C6H12P2O8 (P-1)

C6H12P2O8 was built from C6H12N2O8 (P-1) by replacing N by P.

How was it computed?
We optimised the atoms and lattice with plane-wave HSE06+D3 in VASP, keeping the symmetry. For comparison we relaxed it with r2SCAN+D3(BJ) (our DFT code).

Computing times, on virtual CPUs of a shared AMD EPYC server
Method | k-points | One run
HSE06+D3 (VASP) | 3×3×2 | not given
r2SCAN+D3(BJ) (our DFT code) | 4×4×3 | 63 s on 1 CPU
MS1 (VASP) | 4×4×3 | not given
r2SCAN (VASP) | 4×4×3 | not given
DD-r2SCANH (our DFT code) | 2×2×2 | 93 s on 1 CPU
One run is the wall time to compute the 28-atom cell from scratch, at fixed geometry with those k-points, plus any analysis of its bands, orbitals and charges, which differs between methods. One run of DD-r2SCANH (our DFT code) leaves out the run for its permittivity. Semilocal runs correct the energies, forces and stresses of HSE06+D3 (VASP) for a coarse k-mesh, and a single run's time leaves them out.

An atom moved by 1.4 Å as the cell relaxed, so its bonds may not be those that it was built with. The cell's proportions changed by 41% as it relaxed. The formation energy's elemental references include diamond-cubic C and orthorhombic P. HSE06+D3 (VASP): In tests on layered crystals, this functional mostly had a layer's own lattice within 1%, but put the layers 2 to 3% too far apart. The HSE06+D3 k-mesh is coarse, which can put its gap about 0.05 eV off.

Where are the atoms?
Triclinic, P-1 (No. 2), with a = 6.009 Å, b = 6.096 Å, c = 9.388 Å, α = 88.1°, β = 73.0°, γ = 65.0°
H 2i (0.159, 0.801, 0.512), 2i (0.188, 0.517, 0.206), 2i (0.483, 0.327, 0.140), 2i (0.338, 0.347, 0.721), 2i (0.578, 0.042, 0.698), 2i (0.254, 0.208, 0.077)
C 2i (0.252, 0.079, 0.640), 2i (0.439, 0.175, 0.649), 2i (0.004, 0.109, 0.036)
P 2i (0.613, 0.227, 0.461)
O 2i (0.305, 0.345, 0.173), 2i (0.021, 0.184, 0.707), 2i (0.238, 0.079, 0.015), 2i (0.807, 0.285, 0.106)

What is known of its stability?
At 0 K, rVV10 in our DFT code finds no imaginary vibration at the zone centre.

What does the calculation predict?
Band gap (eV): HSE06+D3 gives 3.14, r2SCAN+D3(BJ) gives 2.08
Formation energy (eV/atom): r2SCAN+D3(BJ) gives −0.653
Volume per atom (Å³): HSE06+D3 gives 10.58, r2SCAN+D3(BJ) gives 10.31
Harmonic-mean electron mass (m_e): r2SCAN+D3(BJ) gives 1.537

In HSE06+D3 the gap is indirect; the valence edge is mainly P p and O p. The hybrid DD-r2SCANH in our DFT code disagrees on the band gap, giving 4.92 eV. The machine-learned potential MACE-MPA-0+D3(BJ) has no result, as it relaxes the crystal to another structure.